Computed properties of VPtS3Se (P3m1)

The starting structure is that of PtS2 (P-3m1), with 1/4 of the S replaced by Se and 1/2 of the Pt replaced by V in one ordered arrangement.

r2SCAN+D3(BJ): meta-GGA DFT (VASP), gave the structure
rev-vdW-DF2: plane-wave DFT (VASP), relaxed for itself
LDA: plane-wave DFT (GPAW), at the r2SCAN+D3(BJ) geometry

Computing times, on virtual CPUs of a shared Intel Xeon server
Method | k-points | One run
r2SCAN+D3(BJ) (VASP) | 12×12×3 | not given
r2SCAN+D3(BJ) (GPAW) | 12×12×3 | 3.4 min on 8 CPUs
rev-vdW-DF2 (VASP) | 12×12×3 | not given
LDA (GPAW) | 12×12×3 | 3.4 min on 2 CPUs
r2SCAN (VASP) | 12×12×3 | not given
TM (VASP) | 12×12×3 | not given
M06-SX (VASP) | 7×7×2 | not given
HSE06+D3(BJ) (VASP) | 7×7×2 | not given
RPA@PBEsol (VASP) | n/a | not given
One run is the wall time to compute the 6-atom cell from scratch, at fixed geometry with those k-points, plus any analysis of its bands, orbitals and charges, which differs between methods. The RPA's time for a cell covers about twenty starts of its program, on the primitive cell and several k-meshes, which count as one run.

r2SCAN+D3(BJ) tends to overstate a metal's moments. The formation energy's elemental references include the S8 molecule. The density of states is a broadened average over interpolated bands, and can be 20% or more from the value at the Fermi level itself. The spins were started parallel.

The crystal is trigonal (P3m1). Its primitive cell in JSON:
{"lattice_angstrom": [[3.456, 0.0, 0.0], [-1.728, 2.993, 0.0], [0.0, 0.0, 11.1063]], "species": ["S", "S", "S", "V", "Se", "Pt"], "fractional": [[0.6667, 0.3333, 0.1095], [0.0, 0.0, 0.8795], [0.6667, 0.3333, 0.6294], [0.3333, 0.6667, 0.5138], [0.0, 0.0, 0.3734], [0.3333, 0.6667, 0.9944]]}

Formation energy (eV/atom): r2SCAN+D3(BJ) gives −0.715, rev-vdW-DF2 gives −0.641
Spin moment per atom (μB): r2SCAN+D3(BJ) gives 0.17, rev-vdW-DF2 gives 0.17, LDA gives 0.15
Volume per atom (Å³): r2SCAN+D3(BJ) gives 19.15, rev-vdW-DF2 gives 18.98
Density of states within 0.4 eV of E_F (states/eV per atom): r2SCAN+D3(BJ) gives 0.35, rev-vdW-DF2 gives 0.45, LDA gives 0.46

It has no band gap in r2SCAN+D3(BJ), and the states at the Fermi level are mainly V d.

The RPA's numerical error is about 5 meV per atom in a crystal with a clear gap and 15 in one without (40 in a magnetic metal), or at times three times that, so it doesn't resolve smaller differences. Per V atom, the RPA's numerical error is 6 times as large. In RPA@PBEsol (VASP), at the r2SCAN+D3(BJ) geometry and so with some strain energy, this crystal's formation energy from the elements is −0.656 eV/atom, and a state without spin lies 59 meV per V atom higher.